Relaxed structures: Sr2AgAs

In Sr2AgAs, every Sr atom was replaced by Ca or Ba. Each began in the structure of Sr2AgAs, and the atoms and the lattice relaxed within its symmetry.

Sr2AgAs (Fm-3m), relaxed in r2SCAN+D3(BJ) (GPAW):
{"group": "Fm-3m", "cell": {"a": 7.601}, "sites": [["Ag", "4a", 0, 0, 0], ["As", "4b", 0, 0, 0.5], ["Sr", "8c", 0.25, 0.25, 0.25]]}

Ca2AgAs (Fm-3m), relaxed in r2SCAN+D3(BJ) (GPAW):
{"group": "Fm-3m", "cell": {"a": 7.207}, "sites": [["Ag", "4a", 0, 0, 0], ["As", "4b", 0, 0, 0.5], ["Ca", "8c", 0.25, 0.25, 0.25]]}

Ba2AgAs (Fm-3m), relaxed in PBEsol (Quantum ESPRESSO):
{"group": "Fm-3m", "cell": {"a": 7.916}, "sites": [["Ag", "4a", 0, 0, 0], ["As", "4b", 0, 0, 0.5], ["Ba", "8c", 0.25, 0.25, 0.25]]}

Ba2AgAs (Fm-3m), relaxed in r2SCAN+D3(BJ) (GPAW):
{"group": "Fm-3m", "cell": {"a": 8.001}, "sites": [["Ag", "4a", 0, 0, 0], ["As", "4b", 0, 0, 0.5], ["Ba", "8c", 0.25, 0.25, 0.25]]}

Ba2AgAs (Fm-3m), held on the lattice of Sr2AgAs, relaxed in r2SCAN (VASP):
{"group": "Fm-3m", "cell": {"a": 7.663}, "sites": [["Ag", "4a", 0, 0, 0], ["As", "4b", 0, 0, 0.5], ["Ba", "8c", 0.25, 0.25, 0.25]]}

Ba2AgAs (Fm-3m), held on the lattice of Sr2AgAs, relaxed in PBEsol (Quantum ESPRESSO):
{"group": "Fm-3m", "cell": {"a": 7.554}, "sites": [["Ag", "4a", 0, 0, 0], ["As", "4b", 0, 0, 0.5], ["Ba", "8c", 0.25, 0.25, 0.25]]}

Ba2AgAs (Fm-3m), held on the lattice of Sr2AgAs, relaxed in r2SCAN+D3(BJ) (GPAW):
{"group": "Fm-3m", "cell": {"a": 7.601}, "sites": [["Ag", "4a", 0, 0, 0], ["As", "4b", 0, 0, 0.5], ["Ba", "8c", 0.25, 0.25, 0.25]]}
